Crystal record: Zn6SSe2Te3 (Pmm2)

This crystal was derived from Cd6SSe2Te3 (Pmm2; itself made from Cd2SeTe by substitution) by replacing Cd by Zn.

Method
We optimised the atoms and lattice with plane-wave PBEsol in our DFT code, keeping the symmetry. We then ran the hybrid HSE06 (VASP) on the result.

Computing times, on virtual CPUs of a shared AMD EPYC server
Method | k-points | One run
PBEsol (our DFT code) | 5×2×4 | 49 s on 1 CPU
r2SCAN (our DFT code) | 5×2×4 | 51 s on 1 CPU
r2SCANh (VASP) | 3×1×2 | not given
HSE06 (VASP) | 3×1×2 | not given
One run is the wall time to compute the 12-atom cell from scratch, at fixed geometry with those k-points, plus any analysis of its bands, orbitals and charges, which differs between methods.

Spin-orbit coupling is left out of the properties listed below, though the crystal holds Te. The formation energy's elemental references include the S8 molecule.

Structure
The crystal is orthorhombic (Pmm2). Its primitive cell in JSON:
{"lattice_angstrom": [[4.1193, 0.0, 0.0], [0.0, 12.3544, 0.0], [0.0, 0.0, 5.7743]], "species": ["S", "Se", "Se", "Zn", "Zn", "Zn", "Zn", "Zn", "Zn", "Te", "Te", "Te"], "fractional": [[0.5, 0.5, 0.0015], [0.5, 0.8299, 0.999], [0.5, 0.1701, 0.999], [0.5, 0.6582, 0.7734], [0.0, 0.8318, 0.2337], [0.5, 0.0, 0.7719], [0.0, 0.1682, 0.2337], [0.5, 0.3418, 0.7734], [0.0, 0.5, 0.2145], [0.0, 0.6629, 0.4997], [0.0, 0.0, 0.5006], [0.0, 0.3371, 0.4997]]}

Properties
Property | PBEsol | HSE06
Band gap (eV) | 0.90 | 2.01
Formation energy (eV/atom) | −0.523 | n/a
Volume per atom (Å³) | 24.49 | n/a
Bulk modulus (GPa) | 58 | n/a

In PBEsol the gap is direct; the valence edge is mainly Te p and Se p. r2SCAN in our DFT code disagrees on the formation energy, giving −0.689 eV/atom. The force field Stillinger-Weber disagrees on the bulk modulus, giving 79 GPa.

Stability
At 0 K, PBEsol finds no imaginary vibration at the zone centre.